Relaxed structures: Sn2S3Se

In Sn2S3Se, one S atom in 12 (site 1 of 3) was replaced by P, Br or I. All runs used one cell of 24 atoms, in which the atoms and the lattice relaxed.

Sn2S3Se (P3m1), relaxed in LDA (CP2K):
{"group": "P3m1", "cell": {"a": 3.676, "c": 11.48}, "sites": [["S", "1a", 0, 0, 0.0108], ["S", "1a", 0, 0, 0.4968], ["S", "1b", "1/3", "2/3", 0.2444], ["Se", "1c", "2/3", "1/3", 0.7447], ["Sn", "1b", "1/3", "2/3", 0.8834], ["Sn", "1c", "2/3", "1/3", 0.3699]]}

P substituting for S (site 1 of 3) in Sn2S3Se (P3m1), 1 in 12, relaxed in r2SCAN+D3(BJ) (VASP):
{"group": "P3m1", "cell": {"a": 7.463, "c": 11.638}, "sites": [["P", "1a", 0, 0, 0.7537], ["S", "1c", "2/3", "1/3", 0.5104], ["S", "1c", "2/3", "1/3", 0.9905], ["S", "3d", 0.0055, 0.5027, 0.7525], ["S", "3d", 0.1648, 0.3296, 0.9914], ["S", "3d", 0.1669, 0.3339, 0.5041], ["Se", "1b", "1/3", "2/3", 0.2512], ["Se", "3d", 0.3351, 0.1675, 0.2531], ["Sn", "1a", 0, 0, 0.1185], ["Sn", "1b", "1/3", "2/3", 0.6253], ["Sn", "3d", 0.3339, 0.167, 0.634], ["Sn", "3d", 0.5009, 0.0018, 0.1149]]}

P substituting for S (site 1 of 3) in Sn2S3Se (P3m1), 1 in 12, relaxed in rev-vdW-DF2 (VASP):
{"group": "P3m1", "cell": {"a": 7.528, "c": 11.427}, "sites": [["P", "1a", 0, 0, 0.7603], ["S", "1c", "2/3", "1/3", 0.5076], ["S", "1c", "2/3", "1/3", 0.9854], ["S", "3d", 0.0068, 0.5034, 0.7561], ["S", "3d", 0.1643, 0.3285, 0.9866], ["S", "3d", 0.1668, 0.3337, 0.4991], ["Se", "1b", "1/3", "2/3", 0.2559], ["Se", "3d", 0.3358, 0.1679, 0.2578], ["Sn", "1a", 0, 0, 0.1193], ["Sn", "1b", "1/3", "2/3", 0.624], ["Sn", "3d", 0.3323, 0.1661, 0.6347], ["Sn", "3d", 0.501, 0.0021, 0.1148]]}

P substituting for S (site 1 of 3) in Sn2S3Se (P3m1), 1 in 12, relaxed in LDA (CP2K):
{"group": "P3m1", "cell": {"a": 7.415, "c": 11.036}, "sites": [["P", "1a", 0, 0, 0.764], ["S", "1c", "2/3", "1/3", 0.5063], ["S", "1c", "2/3", "1/3", 0.9815], ["S", "3d", 0.0066, 0.5033, 0.7595], ["S", "3d", 0.1637, 0.3275, 0.9827], ["S", "3d", 0.167, 0.334, 0.4973], ["Se", "1b", "1/3", "2/3", 0.2567], ["Se", "3d", 0.3363, 0.1682, 0.2591], ["Sn", "1a", 0, 0, 0.1196], ["Sn", "1b", "1/3", "2/3", 0.6249], ["Sn", "3d", 0.3313, 0.1656, 0.6363], ["Sn", "3d", 0.5011, 0.0021, 0.1141]]}

Br substituting for S (site 1 of 3) in Sn2S3Se (P3m1), 1 in 12, relaxed in r2SCAN+D3(BJ) (VASP):
{"group": "P3m1", "cell": {"a": 7.454, "c": 12.127}, "sites": [["Br", "1a", 0, 0, 0.7655], ["S", "1c", "2/3", "1/3", 0.0012], ["S", "1c", "2/3", "1/3", 0.4952], ["S", "3d", 0.1653, 0.3306, 0.5075], ["S", "3d", 0.1674, 0.3349, 0.0013], ["S", "3d", 0.5022, 0.0043, 0.7443], ["Se", "1b", "1/3", "2/3", 0.2531], ["Se", "3d", 0.3326, 0.1663, 0.2524], ["Sn", "1a", 0, 0, 0.1202], ["Sn", "1b", "1/3", "2/3", 0.6289], ["Sn", "3d", 0.3471, 0.1736, 0.6188], ["Sn", "3d", 0.5001, 0.0002, 0.121]]}

Br substituting for S (site 1 of 3) in Sn2S3Se (P3m1), 1 in 12, relaxed in rev-vdW-DF2 (VASP):
{"group": "P3m1", "cell": {"a": 7.52, "c": 11.991}, "sites": [["Br", "1a", 0, 0, 0.7682], ["S", "1c", "2/3", "1/3", 0.4914], ["S", "1c", "2/3", "1/3", 0.9983], ["S", "3d", 0.1654, 0.3308, 0.5039], ["S", "3d", 0.1677, 0.3354, 0.9982], ["S", "3d", 0.5024, 0.0048, 0.7473], ["Se", "1b", "1/3", "2/3", 0.2573], ["Se", "3d", 0.3319, 0.1659, 0.2561], ["Sn", "1a", 0, 0, 0.1198], ["Sn", "1b", "1/3", "2/3", 0.629], ["Sn", "3d", 0.3472, 0.1736, 0.6183], ["Sn", "3d", 0.5002, 0.0003, 0.1214]]}

Br substituting for S (site 1 of 3) in Sn2S3Se (P3m1), 1 in 12, relaxed in LDA (CP2K):
{"group": "P3m1", "cell": {"a": 7.399, "c": 11.598}, "sites": [["Br", "1a", 0, 0, 0.7712], ["S", "1c", "2/3", "1/3", 0.4899], ["S", "1c", "2/3", "1/3", 0.995], ["S", "3d", 0.1654, 0.3308, 0.5026], ["S", "3d", 0.1679, 0.3358, 0.9952], ["S", "3d", 0.5023, 0.0046, 0.7505], ["Se", "1b", "1/3", "2/3", 0.2584], ["Se", "3d", 0.3318, 0.1659, 0.2571], ["Sn", "1a", 0, 0, 0.1193], ["Sn", "1b", "1/3", "2/3", 0.6301], ["Sn", "3d", 0.3475, 0.1738, 0.6191], ["Sn", "3d", 0.5002, 0.0005, 0.1209]]}

I substituting for S (site 1 of 3) in Sn2S3Se (P3m1), 1 in 12, relaxed in r2SCAN+D3(BJ) (VASP):
{"group": "P3m1", "cell": {"a": 7.473, "c": 12.367}, "sites": [["I", "1a", 0, 0, 0.7757], ["S", "1c", "2/3", "1/3", 0.0079], ["S", "1c", "2/3", "1/3", 0.4923], ["S", "3d", 0.1656, 0.3312, 0.5036], ["S", "3d", 0.168, 0.3359, 0.0085], ["S", "3d", 0.5022, 0.0045, 0.7355], ["Se", "1b", "1/3", "2/3", 0.2548], ["Se", "3d", 0.3329, 0.1665, 0.2542], ["Sn", "1a", 0, 0, 0.1251], ["Sn", "1b", "1/3", "2/3", 0.6226], ["Sn", "3d", 0.3467, 0.1733, 0.6131], ["Sn", "3d", 0.5002, 0.0005, 0.1257]]}

I substituting for S (site 1 of 3) in Sn2S3Se (P3m1), 1 in 12, relaxed in rev-vdW-DF2 (VASP):
{"group": "P3m1", "cell": {"a": 7.536, "c": 12.225}, "sites": [["I", "1a", 0, 0, 0.7783], ["S", "1c", "2/3", "1/3", 0.0049], ["S", "1c", "2/3", "1/3", 0.4883], ["S", "3d", 0.1658, 0.3316, 0.5001], ["S", "3d", 0.1683, 0.3365, 0.0055], ["S", "3d", 0.5028, 0.0056, 0.7386], ["Se", "1b", "1/3", "2/3", 0.2589], ["Se", "3d", 0.3322, 0.1661, 0.2579], ["Sn", "1a", 0, 0, 0.1249], ["Sn", "1b", "1/3", "2/3", 0.6233], ["Sn", "3d", 0.3469, 0.1734, 0.6125], ["Sn", "3d", 0.5003, 0.0006, 0.126]]}

I substituting for S (site 1 of 3) in Sn2S3Se (P3m1), 1 in 12, relaxed in LDA (CP2K):
{"group": "P3m1", "cell": {"a": 7.411, "c": 11.88}, "sites": [["I", "1a", 0, 0, 0.7796], ["S", "1c", "2/3", "1/3", 0.0035], ["S", "1c", "2/3", "1/3", 0.4861], ["S", "3d", 0.1659, 0.3317, 0.4977], ["S", "3d", 0.1682, 0.3364, 0.0044], ["S", "3d", 0.5026, 0.0052, 0.7398], ["Se", "1b", "1/3", "2/3", 0.2605], ["Se", "3d", 0.3325, 0.1662, 0.2597], ["Sn", "1a", 0, 0, 0.1262], ["Sn", "1b", "1/3", "2/3", 0.6228], ["Sn", "3d", 0.3469, 0.1734, 0.6121], ["Sn", "3d", 0.5004, 0.0009, 0.1268]]}
